Crystal record: LiInZrSe3 (P21/m)

This crystal was derived from AgInZrTe3 (P21/m) by replacing Te by Se, then replacing Ag by Li.

Method
r2SCAN: meta-GGA DFT, gave the structure
HSE06: hybrid DFT, relaxed for itself
PBEsol: plane-wave DFT, relaxed for itself
PET-OMat-S: machine-learned potential, relaxed for itself

Computing times, on virtual CPUs of a shared AMD EPYC server
Method | k-points | One run
r2SCAN | 3×6×3 | 66 s on 1 CPU
PBEsol | 3×6×3 | 36 s on 1 CPU
r2SCAN+rVV10 | 3×6×3 | 52 s on 1 CPU
r2SCAN0 | 2×4×2 | 81 s on 2 CPUs
HSE06 | 2×4×2 | 67 s on 2 CPUs
PET-OMat-S | n/a | under 1 s on 1 CPU
One run is the wall time to compute the 12-atom cell from scratch, at fixed geometry with those k-points, plus any analysis of its bands, orbitals and charges, which differs between methods. Semilocal runs correct the energies, forces and stresses of r2SCAN0 and HSE06 for a coarse k-mesh, and a single run's time leaves them out.

The HSE06 k-mesh is coarse, which can put its gap about 0.05 eV off.

Structure
Monoclinic, P21/m (No. 11), with a = 8.784 Å, b = 3.934 Å, c = 9.171 Å, β = 106.4°
Zr 2e (0.323, 1/4, 0.343)
Li 2e (0.073, 3/4, 0.103)
In 2e (0.787, 1/4, 0.245)
Se 2e (0.129, 3/4, 0.385), 2e (0.458, 1/4, 0.658), 2e (0.222, 1/4, 0.047)

Zr has 6 Se at 2.61 to 2.79 Å.

Properties
Property | Method and value
Band gap (eV) | r2SCAN gives 0.57, HSE06 gives 0.95, PBEsol gives 0.12
Formation energy (eV/atom) | r2SCAN gives −1.202, HSE06 gives −1.173, PBEsol gives −1.021, PET-OMat-S gives −1.048
Volume per atom (Å³) | r2SCAN gives 25.34, HSE06 gives 25.42, PBEsol gives 23.77, PET-OMat-S gives 25.63
Bulk modulus (GPa) | PBEsol gives 32, PET-OMat-S gives 27
Harmonic-mean electron mass (m_e) | r2SCAN gives 0.945, HSE06 gives 0.858
Harmonic-mean hole mass (m_e) | r2SCAN gives 0.49, HSE06 gives 0.44

In r2SCAN the gap is nearly direct; the conduction edge is mainly Zr d. r2SCAN0 typically makes a semiconductor's gap 0.7 eV too wide. The hybrid r2SCAN0 in a DFT program disagrees on the band gap, giving 1.80 eV.

Stability
At 0 K, r2SCAN finds no imaginary vibration at the zone centre.